Crystal record: Cs2Ga2AsPO (Cm)

Cs2Ga2AsPO was built from Cs2Ga2As2O (C2/m) by replacing 50% of the As by P in an ordered pattern.

Structure relaxed by r2SCAN in the program VASP. Also run on that structure: the hybrid HSE06 (VASP). Relaxed separately: PBEsol (VASP) and the machine-learned potential SevenNet-l3i5.

Computing times, on virtual CPUs of a shared Intel Xeon server
Method | k-points | One run
r2SCAN (VASP) | 7×7×4 | 3.6 min on 6 CPUs
PBEsol (VASP) | 7×7×4 | 3.1 min on 2 CPUs
r2SCAN+D3(BJ) (VASP) | 7×7×4 | 7.2 min on 2 CPUs
OFR2 (VASP) | 7×7×4 | 2.1 min on 8 CPUs
r2SCANh (VASP) | 4×4×2 | 5.6 min on 16 CPUs
HSE06 (VASP) | 4×4×2 | 5 min on 16 CPUs
SevenNet-l3i5 | n/a | under 1 s on 1 CPU
One run is the wall time to compute the 7-atom cell from scratch, at fixed geometry with those k-points, plus any analysis of its bands, orbitals and charges, which differs between methods.

The formation energy's elemental references include orthorhombic P.

Property | r2SCAN | HSE06 | PBEsol | SevenNet-l3i5
Band gap (eV) | 1.42 | 1.85 | 1.04 | n/a
Formation energy (eV/atom) | −0.983 | n/a | −0.865 | −0.794
Volume per atom (Å³) | 25.98 | n/a | 25.11 | 27.36
Bulk modulus (GPa) | 32 | n/a | 32 | 19
Harmonic-mean electron mass (m_e) | 0.318 | n/a | 0.288 | n/a
Shear modulus (GPa) | 22 | n/a | 21 | 10
Debye temperature from elasticity (K) | 236 | n/a | 233 | 160

In r2SCAN the gap is indirect; the valence edge is mainly As p and P p.

At 0 K, PBEsol finds no imaginary vibration at the zone centre. Its r2SCAN energy of mixing from Cs2Ga2As2O and Cs2Ga2P2O in the C2/m structure is +3 meV/atom.

data_Cs2Ga2AsPO
_symmetry_space_group_name_H-M 'Cm'
_symmetry_Int_Tables_number 8
_cell_length_a 12.234
_cell_length_b 4.049
_cell_length_c 8.508
_cell_angle_alpha 90
_cell_angle_beta 120.35
_cell_angle_gamma 90
loop_
_atom_site_label
_atom_site_fract_x
_atom_site_fract_y
_atom_site_fract_z
O1 0.9976 0 0.9921
Ga1 0.1677 0 0.0479
Ga2 0.8297 0 0.9451
P1 0.2107 0 0.7953
As1 0.7927 0 0.2145
Cs1 0.4373 0 0.672
Cs2 0.5643 0 0.3332